Relaxed structures: W2TeO9

Shear strain was applied to W2TeO9 between [001] and [010]. The strain is the decrease of the right angle between them, in hundredths of a radian. Indices refer to the conventional cell of the ordered crystal (Cmmm). Only the atoms relaxed in the strained cells.

W2TeO9 (Cmmm), +1.5% shear strain between [001] and [010], relaxed in PBE (VASP):
{"group": "C2/m", "cell": {"a": 12.782, "b": 7.448, "c": 3.831, "beta": 90.86}, "sites": [["O", "2d", 0, 0.5, 0.5], ["O", "4f", 0.25, 0.25, 0.5], ["O", "4i", 0.2149, 0, 0.9982], ["O", "8j", 0.1043, 0.3128, 0.9986], ["Te", "2b", 0, 0.5, 0], ["W", "4e", 0.25, 0.25, 0]]}

W2TeO9 (Cmmm), +3% shear strain between [001] and [010], relaxed in PBE (VASP):
{"group": "C2/m", "cell": {"a": 12.783, "b": 7.448, "c": 3.831, "beta": 91.72}, "sites": [["O", "2d", 0, 0.5, 0.5], ["O", "4f", 0.25, 0.25, 0.5], ["O", "4i", 0.2149, 0, 0.9965], ["O", "8j", 0.1043, 0.3127, 0.9971], ["Te", "2b", 0, 0.5, 0], ["W", "4e", 0.25, 0.25, 0]]}

W2TeO9 (Cmmm), +4.5% shear strain between [001] and [010], relaxed in PBE (VASP):
{"group": "C2/m", "cell": {"a": 12.785, "b": 7.448, "c": 3.831, "beta": 92.58}, "sites": [["O", "2d", 0, 0.5, 0.5], ["O", "4f", 0.25, 0.25, 0.5], ["O", "4i", 0.2149, 0, 0.9947], ["O", "8j", 0.1042, 0.3126, 0.9957], ["Te", "2b", 0, 0.5, 0], ["W", "4e", 0.25, 0.25, 0]]}
